Relaxed structures: TiSi3O8

The Si and Ti atoms of TiSi3O8 were arranged in different patterns on the sites that they share. All patterns used one cell of 24 atoms with 8 of these sites, and the atoms and the lattice relaxed.

TiSi3O8 (P3m1), P3m1 order with 50% unlike pairs, relaxed in PBEsol:
{"group": "P3m1", "cell": {"a": 5.377, "c": 8.968}, "sites": [["O", "1a", 0, 0, 0.2297], ["O", "1c", "2/3", "1/3", 0.7577], ["O", "3d", 0.3333, 0.1667, 0.9927], ["O", "3d", 0.3462, 0.1731, 0.5124], ["Si", "1a", 0, 0, 0.049], ["Si", "1c", "2/3", "1/3", 0.5789], ["Si", "1c", "2/3", "1/3", 0.9377], ["Ti", "1a", 0, 0, 0.4316]]}

TiSi3O8 (P-6m2), P-6m2 order with 50% unlike pairs, unstable to distortion according to a learned potential, relaxed in PBEsol:
{"group": "P-6m2", "cell": {"a": 5.377, "c": 17.932}, "sites": [["O", "1e", "2/3", "1/3", 0], ["O", "1f", "2/3", "1/3", 0.5], ["O", "2g", 0, 0, 0.2639], ["O", "6n", 0.3334, 0.1667, 0.3824], ["O", "6n", 0.3461, 0.1731, 0.1226], ["Si", "2g", 0, 0, 0.3545], ["Si", "2i", "2/3", "1/3", 0.0897], ["Si", "2i", "2/3", "1/3", 0.4103], ["Ti", "2g", 0, 0, 0.1632]]}

TiSi3O8 (P-6m2), P-6m2 order with 30% unlike pairs, unstable to distortion according to a learned potential, relaxed in PBEsol:
{"group": "P-6m2", "cell": {"a": 5.379, "c": 17.906}, "sites": [["O", "1a", 0, 0, 0], ["O", "1b", 0, 0, 0.5], ["O", "2i", "2/3", "1/3", 0.2354], ["O", "6n", 0.3334, 0.1667, 0.1177], ["O", "6n", 0.3465, 0.1733, 0.3583], ["Si", "2g", 0, 0, 0.0899], ["Si", "2i", "2/3", "1/3", 0.1454], ["Si", "2i", "2/3", "1/3", 0.3251], ["Ti", "2g", 0, 0, 0.3987]]}

TiSi3O8 (P-3m1), P3m1 order with 20% unlike pairs, unstable to distortion according to a learned potential, relaxed in PBEsol:
{"group": "P-3m1", "cell": {"a": 5.325, "c": 18.133}, "sites": [["O", "2d", "1/3", "2/3", 0.3522], ["O", "2d", "1/3", "2/3", 0.8829], ["O", "3e", 0, 0.5, 0], ["O", "3f", 0, 0.5, 0.5], ["O", "6i", 0.0001, 0.5001, 0.7658], ["Si", "2d", "1/3", "2/3", 0.2628], ["Si", "2d", "1/3", "2/3", 0.7942], ["Si", "2d", "1/3", "2/3", 0.9717], ["Ti", "2d", "1/3", "2/3", 0.4527]]}
